Relaxed structures: HfZrSe2Te2

In a sheet of HfZrSe2Te2, every Zr atom was replaced by Ti, Nb, Mo or Sn. Each began in the structure of HfZrSe2Te2, and the atoms and the in-plane lattice relaxed within its symmetry.

A sheet of HfNbSe2Te2, relaxed in PBE (GPAW):
6
Lattice="6.4391 0 0 0 3.7065 0 0 0 16.3668" pbc="T T F"
Te 2.129 0 6.458
Te 5.378 1.853 6.473
Nb 0.01 0 8.325
Hf 3.221 1.853 8.401
Se 4.336 0 9.924
Se 1.025 1.853 9.887
